Relaxed structures: NbB

In NbB, one Nb atom in 14 was replaced by Mg, Pd or Pt. All runs used one cell of 28 atoms, in which the atoms and the lattice relaxed.

NbB (Cmcm), relaxed in r2SCAN+D3(BJ)+SOC:
{"group": "Cmcm", "cell": {"a": 3.284, "b": 8.709, "c": 3.153}, "sites": [["B", "4c", 0, 0.4415, 0.25], ["Nb", "4c", 0, 0.1453, 0.25]]}

Mg substituting for Nb in NbB (Cmcm), 1 in 14, relaxed in r2SCAN:
28
Lattice="6.6176 0 3.1571 4.9608 -4.3793 -3.152 4.9608 4.3793 -3.152" pbc="T T T"
B 8.287 0.486 -3.955
Nb 6.611 -1.254 -3.925
Nb 9.917 -1.271 -3.94
B 11.578 0.514 -3.945
Nb 4.957 -3.105 -2.368
Nb 8.273 -3.105 -2.357
B 4.957 -0.517 -2.358
B 8.274 -0.517 -2.367
B 11.571 -0.517 -2.361
B 14.884 -0.515 -2.365
Mg 6.615 1.294 -2.363
Nb 9.937 1.276 -2.365
B 6.615 3.926 -2.363
Nb 13.228 1.268 -2.337
B 9.924 -3.882 -0.784
Nb 3.314 -1.271 -0.786
Nb 6.62 -1.254 -0.801
Nb 9.924 -1.277 -0.784
B 1.653 0.514 -0.78
B 4.944 0.486 -0.771
B 8.288 0.49 -0.778
B 11.56 0.49 -0.791
Nb 8.277 3.115 -0.776
Nb 11.572 3.115 -0.792
B 4.964 -0.515 0.797
B 8.277 -0.517 0.793
Nb 6.621 1.268 0.769
Nb 9.911 1.276 0.797

Mg substituting for Nb in NbB (Cmcm), 1 in 14, relaxed in PBEsol:
28
Lattice="6.5763 0 3.1435 4.9298 -4.3508 -3.1384 4.9298 4.3508 -3.1384" pbc="T T T"
Nb 9.855 -1.264 -3.922
Nb 6.569 -1.248 -3.909
B 8.237 0.486 -3.939
B 11.505 0.513 -3.928
Nb 4.926 -3.083 -2.357
B 8.226 -0.519 -2.357
B 11.5 -0.517 -2.352
B 14.792 -0.516 -2.354
Mg 6.574 1.288 -2.352
Nb 9.875 1.268 -2.355
B 6.574 3.901 -2.352
Nb 8.222 -3.083 -2.348
B 4.922 -0.519 -2.348
Nb 13.145 1.261 -2.329
B 9.862 -3.853 -0.781
Nb 3.293 -1.264 -0.783
Nb 9.862 -1.27 -0.781
Nb 6.578 -1.248 -0.796
B 1.642 0.513 -0.777
B 4.911 0.486 -0.766
B 8.238 0.49 -0.772
B 11.486 0.49 -0.789
Nb 8.225 3.093 -0.773
Nb 11.499 3.093 -0.789
B 4.932 -0.516 0.793
B 8.224 -0.517 0.79
Nb 6.579 1.261 0.768
Nb 9.849 1.268 0.793

Mg substituting for Nb in NbB (Cmcm), 1 in 14, relaxed in r2SCAN+D3(BJ)+SOC:
28
Lattice="6.5871 0 3.1443 4.9379 -4.3594 -3.1393 4.9379 4.3594 -3.1393" pbc="T T T"
Nb 9.872 -1.268 -3.924
Nb 6.58 -1.25 -3.909
B 8.247 0.486 -3.937
B 11.524 0.512 -3.929
Nb 4.934 -3.09 -2.358
B 8.235 -0.514 -2.358
B 11.518 -0.516 -2.352
B 14.815 -0.514 -2.355
Mg 6.585 1.288 -2.353
Nb 9.89 1.271 -2.356
B 6.585 3.904 -2.353
Nb 8.235 -3.09 -2.348
B 4.934 -0.514 -2.349
Nb 13.167 1.264 -2.328
B 9.878 -3.863 -0.781
Nb 3.298 -1.268 -0.782
Nb 9.878 -1.272 -0.781
Nb 6.589 -1.25 -0.797
B 1.645 0.512 -0.777
B 4.922 0.486 -0.769
B 8.249 0.491 -0.776
B 11.508 0.491 -0.786
Nb 8.238 3.098 -0.774
Nb 11.519 3.098 -0.788
B 4.941 -0.514 0.793
B 8.239 -0.516 0.79
Nb 6.59 1.264 0.766
Nb 9.866 1.271 0.793

Mg substituting for Nb in NbB (Cmcm), 1 in 14, relaxed in HSE06:
28
Lattice="6.5852 0 3.1473 4.9364 -4.3565 -3.1421 4.9364 4.3565 -3.1421" pbc="T T T"
Nb 9.868 -1.264 -3.928
Nb 6.578 -1.246 -3.912
B 8.248 0.487 -3.945
B 11.521 0.518 -3.933
Nb 4.933 -3.088 -2.362
B 4.931 -0.521 -2.35
B 8.234 -0.521 -2.36
B 11.514 -0.52 -2.355
B 14.811 -0.517 -2.359
Mg 6.583 1.286 -2.355
Nb 9.888 1.27 -2.358
B 6.583 3.907 -2.355
Nb 8.233 -3.088 -2.349
Nb 13.163 1.261 -2.329
B 9.875 -3.857 -0.782
Nb 3.297 -1.264 -0.783
Nb 9.875 -1.27 -0.782
Nb 6.587 -1.246 -0.799
B 1.644 0.518 -0.778
B 4.917 0.487 -0.765
B 8.249 0.491 -0.773
B 11.502 0.491 -0.791
Nb 8.237 3.099 -0.773
Nb 11.514 3.099 -0.79
B 4.94 -0.517 0.795
B 8.237 -0.52 0.792
Nb 6.588 1.261 0.765
Nb 9.863 1.27 0.795

Pd substituting for Nb in NbB (Cmcm), 1 in 14, relaxed in r2SCAN:
28
Lattice="6.5908 0 3.1473 4.9414 -4.39 -3.1438 4.9414 4.39 -3.1438" pbc="T T T"
Nb 6.581 -1.262 -3.923
Nb 9.888 -1.267 -3.945
B 8.263 0.472 -3.948
B 11.537 0.531 -3.931
Nb 8.241 -3.104 -2.369
B 4.927 -0.54 -2.351
B 8.251 -0.54 -2.363
B 11.527 -0.509 -2.364
B 14.824 -0.507 -2.367
Pd 6.589 1.184 -2.357
Nb 9.912 1.287 -2.357
B 6.589 3.998 -2.357
Nb 4.938 -3.104 -2.345
Nb 13.178 1.273 -2.341
B 9.884 -3.901 -0.783
Nb 3.291 -1.267 -0.769
Nb 6.597 -1.262 -0.791
Nb 9.884 -1.256 -0.783
B 1.641 0.531 -0.783
B 4.916 0.472 -0.766
B 8.254 0.496 -0.769
B 11.515 0.496 -0.798
Nb 8.219 3.117 -0.79
Nb 11.55 3.117 -0.776
B 4.945 -0.507 0.8
B 8.242 -0.509 0.798
Nb 6.591 1.273 0.774
Nb 9.857 1.287 0.791

Pd substituting for Nb in NbB (Cmcm), 1 in 14, relaxed in PBEsol:
28
Lattice="6.5461 0 3.133 4.908 -4.3614 -3.1298 4.908 4.3614 -3.1298" pbc="T T T"
Nb 6.537 -1.257 -3.907
Nb 9.822 -1.261 -3.928
B 8.205 0.475 -3.928
B 11.459 0.53 -3.913
Nb 8.185 -3.082 -2.358
B 8.197 -0.539 -2.353
B 11.45 -0.508 -2.353
B 14.723 -0.507 -2.356
Nb 4.904 -3.082 -2.335
B 4.892 -0.539 -2.34
Pd 6.545 1.177 -2.347
Nb 9.844 1.28 -2.346
Nb 13.088 1.266 -2.331
B 6.545 3.967 -2.347
B 9.818 -3.871 -0.78
Nb 3.267 -1.261 -0.765
Nb 6.552 -1.257 -0.786
Nb 9.818 -1.249 -0.78
B 1.63 0.53 -0.78
B 4.884 0.475 -0.765
B 8.197 0.496 -0.768
B 11.438 0.496 -0.792
Nb 8.163 3.095 -0.788
Nb 11.472 3.095 -0.772
B 4.912 -0.507 0.796
B 8.185 -0.508 0.793
Nb 6.547 1.266 0.771
Nb 9.792 1.28 0.786

Pd substituting for Nb in NbB (Cmcm), 1 in 14, relaxed in r2SCAN+D3(BJ)+SOC:
28
Lattice="6.5605 0 3.1345 4.9187 -4.3697 -3.1311 4.9187 4.3697 -3.1311" pbc="T T T"
Nb 6.551 -1.258 -3.908
Nb 9.843 -1.264 -3.929
B 8.224 0.472 -3.931
B 11.484 0.529 -3.915
Nb 8.203 -3.088 -2.359
B 8.213 -0.537 -2.353
B 11.474 -0.508 -2.355
B 14.756 -0.506 -2.357
Nb 4.915 -3.088 -2.336
B 4.904 -0.537 -2.342
Pd 6.559 1.182 -2.347
Nb 9.865 1.283 -2.348
Nb 13.117 1.269 -2.331
B 6.559 3.976 -2.347
B 9.839 -3.882 -0.78
Nb 3.275 -1.264 -0.766
Nb 6.566 -1.258 -0.787
Nb 9.839 -1.252 -0.78
B 1.633 0.529 -0.78
B 4.894 0.472 -0.764
B 8.216 0.495 -0.767
B 11.463 0.495 -0.794
Nb 8.181 3.101 -0.788
Nb 11.497 3.101 -0.773
B 4.922 -0.506 0.796
B 8.204 -0.508 0.794
Nb 6.561 1.269 0.771
Nb 9.814 1.283 0.787

Pd substituting for Nb in NbB (Cmcm), 1 in 14, relaxed in HSE06:
28
Lattice="6.5589 0 3.1381 4.9174 -4.3677 -3.1343 4.9174 4.3677 -3.1343" pbc="T T T"
Nb 6.549 -1.256 -3.911
Nb 9.838 -1.259 -3.932
B 8.223 0.472 -3.937
B 11.482 0.534 -3.919
Nb 8.2 -3.089 -2.363
B 8.211 -0.543 -2.355
B 11.471 -0.511 -2.358
B 14.752 -0.509 -2.359
Nb 9.866 1.281 -2.35
Nb 4.914 -3.089 -2.337
B 4.904 -0.543 -2.345
Pd 6.557 1.178 -2.35
Nb 13.114 1.267 -2.337
B 6.557 3.977 -2.35
B 9.837 -3.88 -0.781
Nb 3.276 -1.259 -0.767
Nb 6.565 -1.256 -0.789
Nb 9.837 -1.246 -0.781
B 1.633 0.534 -0.78
B 4.891 0.472 -0.763
B 8.214 0.498 -0.765
B 11.46 0.498 -0.796
Nb 8.18 3.101 -0.788
Nb 11.493 3.101 -0.774
B 4.921 -0.509 0.798
B 8.202 -0.511 0.797
Nb 6.559 1.267 0.775
Nb 9.807 1.281 0.789

Pt substituting for Nb in NbB (Cmcm), 1 in 14, relaxed in r2SCAN:
28
Lattice="6.5807 0 3.1433 4.9347 -4.3987 -3.1416 4.9347 4.3987 -3.1416" pbc="T T T"
Nb 6.572 -1.275 -3.926
Nb 9.878 -1.267 -3.947
B 8.253 0.471 -3.944
B 11.523 0.537 -3.926
Nb 8.231 -3.107 -2.369
B 8.246 -0.555 -2.364
B 11.512 -0.504 -2.364
B 14.801 -0.506 -2.368
Pt 6.58 1.166 -2.356
Nb 9.896 1.292 -2.355
B 6.58 4.033 -2.356
Nb 4.929 -3.107 -2.343
B 4.914 -0.555 -2.347
Nb 13.159 1.276 -2.335
B 9.87 -3.908 -0.784
Nb 3.281 -1.267 -0.765
Nb 6.588 -1.275 -0.785
Nb 9.87 -1.255 -0.784
B 1.637 0.537 -0.785
B 4.907 0.471 -0.767
B 8.242 0.495 -0.772
B 11.498 0.495 -0.797
Nb 8.203 3.125 -0.795
Nb 11.538 3.125 -0.773
B 4.939 -0.506 0.8
B 8.229 -0.504 0.795
Nb 6.581 1.276 0.767
Nb 9.845 1.292 0.787

Pt substituting for Nb in NbB (Cmcm), 1 in 14, relaxed in PBEsol:
28
Lattice="6.5378 0 3.1294 4.9025 -4.37 -3.1276 4.9025 4.37 -3.1276" pbc="T T T"
Nb 6.529 -1.268 -3.909
Nb 9.815 -1.26 -3.929
B 8.197 0.473 -3.925
B 11.447 0.535 -3.908
Nb 8.177 -3.086 -2.357
B 8.194 -0.554 -2.354
B 11.437 -0.504 -2.352
B 14.704 -0.506 -2.357
Nb 4.897 -3.086 -2.333
B 4.88 -0.554 -2.337
Pt 6.537 1.165 -2.345
Nb 9.83 1.284 -2.344
Nb 13.073 1.269 -2.325
B 6.537 4 -2.345
B 9.806 -3.878 -0.781
Nb 3.259 -1.26 -0.761
Nb 6.545 -1.268 -0.781
Nb 9.806 -1.25 -0.781
B 1.627 0.535 -0.782
B 4.876 0.473 -0.765
B 8.188 0.495 -0.769
B 11.423 0.495 -0.792
Nb 8.149 3.104 -0.792
Nb 11.463 3.104 -0.769
B 4.907 -0.506 0.796
B 8.175 -0.504 0.791
Nb 6.539 1.269 0.764
Nb 9.782 1.284 0.783

Pt substituting for Nb in NbB (Cmcm), 1 in 14, relaxed in r2SCAN+D3(BJ)+SOC:
28
Lattice="6.5503 0 3.1305 4.912 -4.3773 -3.129 4.912 4.3773 -3.129" pbc="T T T"
Nb 6.542 -1.27 -3.911
Nb 9.834 -1.263 -3.932
B 8.214 0.472 -3.927
B 11.469 0.534 -3.91
Nb 8.192 -3.091 -2.358
B 8.208 -0.551 -2.355
B 11.459 -0.503 -2.354
B 14.733 -0.505 -2.358
Nb 4.907 -3.091 -2.334
B 4.891 -0.551 -2.338
Pt 6.55 1.165 -2.346
Nb 9.848 1.287 -2.346
Nb 13.099 1.272 -2.326
B 6.55 4.009 -2.346
B 9.825 -3.887 -0.781
Nb 3.266 -1.263 -0.761
Nb 6.557 -1.27 -0.782
Nb 9.825 -1.252 -0.781
B 1.63 0.534 -0.783
B 4.885 0.472 -0.765
B 8.204 0.495 -0.769
B 11.446 0.495 -0.793
Nb 8.165 3.107 -0.792
Nb 11.485 3.107 -0.77
B 4.917 -0.505 0.796
B 8.191 -0.503 0.792
Nb 6.551 1.272 0.763
Nb 9.802 1.287 0.783

Pt substituting for Nb in NbB (Cmcm), 1 in 14, relaxed in HSE06:
28
Lattice="6.5485 0 3.1343 4.9104 -4.3763 -3.1322 4.9104 4.3763 -3.1322" pbc="T T T"
Nb 6.54 -1.269 -3.914
Nb 9.828 -1.258 -3.934
B 8.213 0.471 -3.934
B 11.466 0.539 -3.914
Nb 8.189 -3.092 -2.362
B 8.204 -0.557 -2.356
B 11.455 -0.506 -2.357
B 14.728 -0.508 -2.36
Nb 4.906 -3.092 -2.335
B 4.891 -0.557 -2.341
Pt 6.547 1.158 -2.349
Nb 9.847 1.286 -2.348
Nb 13.095 1.27 -2.329
B 6.547 4.01 -2.349
B 9.822 -3.886 -0.781
Nb 3.267 -1.258 -0.763
Nb 6.555 -1.269 -0.783
Nb 9.822 -1.246 -0.781
B 1.629 0.539 -0.783
B 4.882 0.471 -0.763
B 8.202 0.497 -0.767
B 11.442 0.497 -0.796
Nb 8.163 3.109 -0.792
Nb 11.48 3.109 -0.771
B 4.916 -0.508 0.797
B 8.189 -0.506 0.794
Nb 6.548 1.27 0.766
Nb 9.796 1.286 0.785
